Computed properties of Ag2As2S3Se3 (Cm)

This crystal was modelled from Ag2P2S3Te3 (Cm; itself made from AgPS3 by substitution) by replacing P by As, then replacing Te by Se.

GPAW relaxed the cell in PBEsol, with GPAW's PBE PAW data sets, plane waves to 500 eV, Gaussian smearing of 0.1 eV. That geometry also served for the hybrid HSE03 (our DFT code). A copy was also relaxed with the machine-learned potential PET-OMat-S.

Computing times, on virtual CPUs of a shared Intel Xeon (Granite Rapids) server
Method | k-points | One run
PBEsol (GPAW) | 5×5×6 | not given
r2SCAN (our DFT code) | 5×5×6 | 5.6 min on 1 CPU
HSE03 (our DFT code) | 3×3×3 | 4.3 min on 2 CPUs
PET-OMat-S | n/a | under 1 s on 1 CPU
One run is the wall time to compute the 10-atom cell from scratch, at fixed geometry with those k-points, plus any analysis of its bands, orbitals and charges, which differs between methods.

A machine-learned potential finds that this structure, once disturbed, distorts and gains at least 29 meV per atom. The HSE03 k-mesh misses a band edge, which was reached by a step of 0.15 eV along the PBEsol bands. The formation energy's elemental references include the S8 molecule.

data_Ag2As2S3Se3
_symmetry_space_group_name_H-M 'Cm'
_symmetry_Int_Tables_number 8
_cell_length_a 11.028
_cell_length_b 7.042
_cell_length_c 6.442
_cell_angle_alpha 90
_cell_angle_beta 119.74
_cell_angle_gamma 90
loop_
_atom_site_label
_atom_site_fract_x
_atom_site_fract_y
_atom_site_fract_z
As1 0.3328 0 0.4084
As2 0.6666 0 0.5832
S1 0.7225 0 0.2966
S2 0.8343 0 0.9471
S3 0.1645 0 0.0392
Ag1 0.0048 0.2857 0.0104
Se1 0.2697 0 0.7175
Se2 0 0.2417 0.4936

Ag has 3 S at 2.62 to 2.65 and 1 Se at 2.78 Å.

Band gap (eV): PBEsol gives 0.14, HSE03 gives 0.83
Formation energy (eV/atom): PBEsol gives 0.020, PET-OMat-S gives 0.015
Volume per atom (Å³): PBEsol gives 21.72, PET-OMat-S gives 24.34

At 0 K, PET-OMat-S finds it unstable against strain.